Relaxed structures: HfTiS2Se2

Sheets with different numbers of (001) layers were taken from layered HfTiS2Se2, stacked as in the bulk. Indices refer to the conventional cell of the ordered crystal (Pm). Each sheet stands free in vacuum, and its atoms and in-plane lattice relaxed.

HfTiS2Se2 (Pm), relaxed in r2SCAN+D3(BJ) (our DFT code):
{"group": "Pm", "cell": {"a": 6.206, "b": 3.586, "c": 11.955, "beta": 90.12}, "sites": [["Hf", "1b", 0.4984, 0.5, 0.5112], ["Hf", "1b", 0.5001, 0.5, 0.9971], ["S", "1a", 0.322, 0, 0.6255], ["S", "1b", 0.1584, 0.5, 0.8832], ["S", "1b", 0.8434, 0.5, 0.1111], ["S", "1b", 0.8452, 0.5, 0.6205], ["Se", "1a", 0.3254, 0, 0.1307], ["Se", "1a", 0.6749, 0, 0.3748], ["Se", "1a", 0.6773, 0, 0.8638], ["Se", "1b", 0.1577, 0.5, 0.3772], ["Ti", "1a", 0.0001, 0, 0.9973], ["Ti", "1a", 0.9972, 0, 0.5076]]}

HfTiS2Se2 (Pm), relaxed in rVV10 (our DFT code):
{"group": "Pm", "cell": {"a": 6.276, "b": 3.623, "c": 11.984, "beta": 90.12}, "sites": [["Hf", "1b", 0.4984, 0.5, 0.5116], ["Hf", "1b", 0.5007, 0.5, 0.9969], ["S", "1a", 0.3219, 0, 0.627], ["S", "1b", 0.1582, 0.5, 0.8821], ["S", "1b", 0.8428, 0.5, 0.1123], ["S", "1b", 0.8448, 0.5, 0.622], ["Se", "1a", 0.3251, 0, 0.1332], ["Se", "1a", 0.6753, 0, 0.3724], ["Se", "1a", 0.677, 0, 0.861], ["Se", "1b", 0.1572, 0.5, 0.3751], ["Ti", "1a", 0.0009, 0, 0.9974], ["Ti", "1a", 0.9976, 0, 0.509]]}

HfTiS2Se2 (Pm), relaxed in HSE06+D3 (VASP):
{"group": "Pm", "cell": {"a": 6.18, "b": 3.571, "c": 12.214, "beta": 90.19}, "sites": [["Hf", "1b", 0.4993, 0.5, 0.5105], ["Hf", "1b", 0.5007, 0.5, 0.9976], ["S", "1a", 0.321, 0, 0.6221], ["S", "1b", 0.1575, 0.5, 0.8865], ["S", "1b", 0.8445, 0.5, 0.1087], ["S", "1b", 0.8455, 0.5, 0.6176], ["Se", "1a", 0.3249, 0, 0.1282], ["Se", "1a", 0.6742, 0, 0.3774], ["Se", "1a", 0.6774, 0, 0.8671], ["Se", "1b", 0.1561, 0.5, 0.3797], ["Ti", "1a", 0.0007, 0, 0.9976], ["Ti", "1a", 0.9983, 0, 0.5068]]}

A sheet of HfTiS2Se2 (Pm), 1 layer, relaxed in r2SCAN+D3(BJ) (our DFT code):
6
Lattice="6.2204 0 0 0 3.5969 0 0 0 16.0514" pbc="T T F"
Se 4.183 0 6.536
Se 0.978 1.798 6.557
Ti 6.187 0 8.114
Hf 3.087 1.798 8.174
S 1.987 0 9.53
S 5.243 1.798 9.468

A sheet of HfTiS2Se2 (Pm), 1 layer, relaxed in rVV10 (our DFT code):
6
Lattice="6.2766 0 0 0 3.6303 0 0 0 16.0514" pbc="T T F"
Se 4.225 0 6.507
Se 0.99 1.815 6.528
Ti 6.238 0 8.124
Hf 3.112 1.815 8.184
S 5.292 1.815 9.484
S 2.006 0 9.552

A sheet of HfTiS2Se2 (Pm), 1 layer, relaxed in HSE06+D3 (VASP):
6
Lattice="6.1964 0 0 0 3.5792 0 0 0 16.0514" pbc="T T F"
Se 4.168 0 6.539
Se 0.965 1.79 6.561
Ti 6.171 0 8.113
Hf 3.082 1.79 8.17
S 1.972 0 9.527
S 5.224 1.79 9.47

A sheet of HfTiS2Se2 (Pm), 2 layers, relaxed in r2SCAN+D3(BJ) (our DFT code):
12
Lattice="6.2113 0 0 0 3.5895 0 0 0 22.118" pbc="T T F"
Se 4.174 0 6.533
Se 0.97 1.795 6.553
Ti 6.181 0 8.12
Hf 3.079 1.795 8.164
S 1.979 0 9.529
S 5.232 1.795 9.466
Se 4.181 0 12.398
S 0.971 1.795 12.623
Ti 6.19 0 13.977
Hf 3.085 1.795 14.001
S 5.22 1.795 15.343
Se 1.991 0 15.596

A sheet of HfTiS2Se2 (Pm), 2 layers, relaxed in rVV10 (our DFT code):
12
Lattice="6.2735 0 0 0 3.6212 0 0 0 22.118" pbc="T T F"
Se 4.221 0 6.495
Se 0.98 1.811 6.517
Ti 6.243 0 8.128
Hf 3.108 1.811 8.163
S 1.999 0 9.546
S 5.284 1.811 9.48
Se 4.223 0 12.37
S 0.984 1.811 12.61
Ti 6.248 0 13.98
Hf 3.113 1.811 14.011
S 5.274 1.811 15.362
Se 2.01 0 15.64

A sheet of HfTiS2Se2 (Pm), 2 layers, relaxed in HSE06+D3 (VASP):
12
Lattice="6.1847 0 0 0 3.5742 0 0 0 22.118" pbc="T T F"
Se 4.159 0 6.442
Se 0.961 1.787 6.463
Ti 6.16 0 8.021
Hf 3.073 1.787 8.071
S 1.967 0 9.433
S 5.214 1.787 9.373
Se 4.167 0 12.489
S 0.956 1.787 12.724
Ti 6.165 0 14.077
Hf 3.073 1.787 14.087
S 5.197 1.787 15.437
Se 1.978 0 15.685

A sheet of HfTiS2Se2 (Pm), 3 layers, relaxed in r2SCAN+D3(BJ) (our DFT code):
18
Lattice="6.2116 0 0 0 3.5896 0 0 0 28.0367" pbc="T T F"
Se 4.174 0 6.539
Se 0.97 1.795 6.559
Ti 6.182 0 8.126
Hf 3.079 1.795 8.17
S 1.978 0 9.536
S 5.232 1.795 9.472
Se 4.184 0 12.393
S 0.961 1.795 12.628
Ti 6.193 0 13.991
Hf 3.086 1.795 13.987
S 5.21 1.795 15.35
Se 1.992 0 15.583
Se 4.158 0 18.511
Se 0.948 1.795 18.542
Ti 6.158 0 20.092
Hf 3.066 1.795 20.151
S 1.962 0 21.508
S 5.211 1.795 21.454

A sheet of HfTiS2Se2 (Pm), 3 layers, relaxed in rVV10 (our DFT code):
18
Lattice="6.2757 0 0 0 3.6249 0 0 0 28.0367" pbc="T T F"
Se 4.222 0 6.496
Se 0.981 1.812 6.516
Ti 6.245 0 8.128
Hf 3.108 1.812 8.162
S 2 0 9.545
S 5.286 1.812 9.478
Se 4.228 0 12.356
S 0.971 1.812 12.61
Ti 6.258 0 13.992
Hf 3.118 1.812 13.984
S 5.262 1.812 15.367
Se 2.013 0 15.618
Se 4.205 0 18.495
Se 0.961 1.812 18.526
Ti 6.213 0 20.115
Hf 3.093 1.812 20.178
S 1.983 0 21.544
S 5.265 1.812 21.484
